Relaxed structures: KRb3Pt2H4

In KRb3Pt2H4, every Rb atom was replaced by Na or Cs. Each began in the structure of KRb3Pt2H4, and the atoms and the lattice relaxed within its symmetry.

KRb3Pt2H4 (P-4m2), relaxed in LDA (GPAW):
{"group": "P-4m2", "cell": {"a": 5.536, "c": 7.612}, "sites": [["H", "2g", 0, 0.5, 0.0407], ["H", "2g", 0, 0.5, 0.4739], ["K", "1d", 0, 0, 0.5], ["Pt", "2g", 0, 0.5, 0.2573], ["Rb", "1a", 0, 0, 0], ["Rb", "1b", 0.5, 0.5, 0], ["Rb", "1c", 0.5, 0.5, 0.5]]}

KRb3Pt2H4 (P-4m2), relaxed in r2SCAN+D3(BJ)-ATM (our DFT code):
{"group": "P-4m2", "cell": {"a": 5.673, "c": 7.853}, "sites": [["H", "2g", 0, 0.5, 0.0464], ["H", "2g", 0, 0.5, 0.4682], ["K", "1d", 0, 0, 0.5], ["Pt", "2g", 0, 0.5, 0.2573], ["Rb", "1a", 0, 0, 0], ["Rb", "1b", 0.5, 0.5, 0], ["Rb", "1c", 0.5, 0.5, 0.5]]}

KRb3Pt2H4 (P-4m2), relaxed in WC (SIESTA):
{"group": "P-4m2", "cell": {"a": 5.649, "c": 7.838}, "sites": [["H", "2g", 0, 0.5, 0.0436], ["H", "2g", 0, 0.5, 0.4686], ["K", "1d", 0, 0, 0.5], ["Pt", "2g", 0, 0.5, 0.2561], ["Rb", "1a", 0, 0, 0], ["Rb", "1b", 0.5, 0.5, 0], ["Rb", "1c", 0.5, 0.5, 0.5]]}

KNa3Pt2H4 (P-4m2), relaxed in PBEsol (our DFT code):
{"group": "P-4m2", "cell": {"a": 5.005, "c": 7.323}, "sites": [["H", "2g", 0, 0.5, 0.0059], ["H", "2g", 0, 0.5, 0.4579], ["K", "1d", 0, 0, 0.5], ["Na", "1a", 0, 0, 0], ["Na", "1b", 0.5, 0.5, 0], ["Na", "1c", 0.5, 0.5, 0.5], ["Pt", "2g", 0, 0.5, 0.2316]]}

KNa3Pt2H4 (P-4m2), relaxed in LDA (GPAW):
{"group": "P-4m2", "cell": {"a": 4.911, "c": 7.061}, "sites": [["H", "2g", 0, 0.5, 0.4639], ["H", "2g", 0, 0.5, 0.9976], ["K", "1d", 0, 0, 0.5], ["Na", "1a", 0, 0, 0], ["Na", "1b", 0.5, 0.5, 0], ["Na", "1c", 0.5, 0.5, 0.5], ["Pt", "2g", 0, 0.5, 0.2306]]}

KNa3Pt2H4 (P-4m2), relaxed in WC (SIESTA):
{"group": "P-4m2", "cell": {"a": 5.023, "c": 7.263}, "sites": [["H", "2g", 0, 0.5, 0.0025], ["H", "2g", 0, 0.5, 0.4603], ["K", "1d", 0, 0, 0.5], ["Na", "1a", 0, 0, 0], ["Na", "1b", 0.5, 0.5, 0], ["Na", "1c", 0.5, 0.5, 0.5], ["Pt", "2g", 0, 0.5, 0.2313]]}

Cs3KPt2H4 (P-4m2), relaxed in PBEsol (our DFT code):
{"group": "P-4m2", "cell": {"a": 5.862, "c": 8.063}, "sites": [["Cs", "1a", 0, 0, 0], ["Cs", "1b", 0.5, 0.5, 0], ["Cs", "1c", 0.5, 0.5, 0.5], ["H", "2g", 0, 0.5, 0.0558], ["H", "2g", 0, 0.5, 0.467], ["K", "1d", 0, 0, 0.5], ["Pt", "2g", 0, 0.5, 0.2614]]}

Cs3KPt2H4 (P-4m2), relaxed in LDA (GPAW):
{"group": "P-4m2", "cell": {"a": 5.765, "c": 7.737}, "sites": [["Cs", "1a", 0, 0, 0], ["Cs", "1b", 0.5, 0.5, 0], ["Cs", "1c", 0.5, 0.5, 0.5], ["H", "2g", 0, 0.5, 0.0516], ["H", "2g", 0, 0.5, 0.4778], ["K", "1d", 0, 0, 0.5], ["Pt", "2g", 0, 0.5, 0.2646]]}

Cs3KPt2H4 (P-4m2), relaxed in r2SCAN+D3(BJ)-ATM (our DFT code):
{"group": "P-4m2", "cell": {"a": 5.927, "c": 8.025}, "sites": [["Cs", "1a", 0, 0, 0], ["Cs", "1b", 0.5, 0.5, 0], ["Cs", "1c", 0.5, 0.5, 0.5], ["H", "2g", 0, 0.5, 0.0587], ["H", "2g", 0, 0.5, 0.4714], ["K", "1d", 0, 0, 0.5], ["Pt", "2g", 0, 0.5, 0.2649]]}

Cs3KPt2H4 (P-4m2), relaxed in WC (SIESTA):
{"group": "P-4m2", "cell": {"a": 5.852, "c": 7.958}, "sites": [["Cs", "1a", 0, 0, 0], ["Cs", "1b", 0.5, 0.5, 0], ["Cs", "1c", 0.5, 0.5, 0.5], ["H", "2g", 0, 0.5, 0.0514], ["H", "2g", 0, 0.5, 0.4698], ["K", "1d", 0, 0, 0.5], ["Pt", "2g", 0, 0.5, 0.2606]]}

Cs3KPt2H4 (P-4m2), held on the lattice of KRb3Pt2H4, relaxed in r2SCAN (our DFT code):
{"group": "P-4m2", "cell": {"a": 5.703, "c": 8.009}, "sites": [["Cs", "1a", 0, 0, 0], ["Cs", "1b", 0.5, 0.5, 0], ["Cs", "1c", 0.5, 0.5, 0.5], ["H", "2g", 0, 0.5, 0.0604], ["H", "2g", 0, 0.5, 0.4728], ["K", "1d", 0, 0, 0.5], ["Pt", "2g", 0, 0.5, 0.2662]]}

Cs3KPt2H4 (P-4m2), held on the lattice of KRb3Pt2H4, relaxed in PBEsol (our DFT code):
{"group": "P-4m2", "cell": {"a": 5.642, "c": 7.948}, "sites": [["Cs", "1a", 0, 0, 0], ["Cs", "1b", 0.5, 0.5, 0], ["Cs", "1c", 0.5, 0.5, 0.5], ["H", "2g", 0, 0.5, 0.0555], ["H", "2g", 0, 0.5, 0.4716], ["K", "1d", 0, 0, 0.5], ["Pt", "2g", 0, 0.5, 0.2634]]}

Cs3KPt2H4 (P-4m2), held on the lattice of KRb3Pt2H4, relaxed in LDA (GPAW):
{"group": "P-4m2", "cell": {"a": 5.536, "c": 7.614}, "sites": [["Cs", "1a", 0, 0, 0], ["Cs", "1b", 0.5, 0.5, 0], ["Cs", "1c", 0.5, 0.5, 0.5], ["H", "2g", 0, 0.5, 0.052], ["H", "2g", 0, 0.5, 0.4838], ["K", "1d", 0, 0, 0.5], ["Pt", "2g", 0, 0.5, 0.2674]]}

Cs3KPt2H4 (P-4m2), held on the lattice of KRb3Pt2H4, relaxed in WC (SIESTA):
{"group": "P-4m2", "cell": {"a": 5.649, "c": 7.838}, "sites": [["Cs", "1a", 0, 0, 0], ["Cs", "1b", 0.5, 0.5, 0], ["Cs", "1c", 0.5, 0.5, 0.5], ["H", "2g", 0, 0.5, 0.0512], ["H", "2g", 0, 0.5, 0.475], ["K", "1d", 0, 0, 0.5], ["Pt", "2g", 0, 0.5, 0.2629]]}
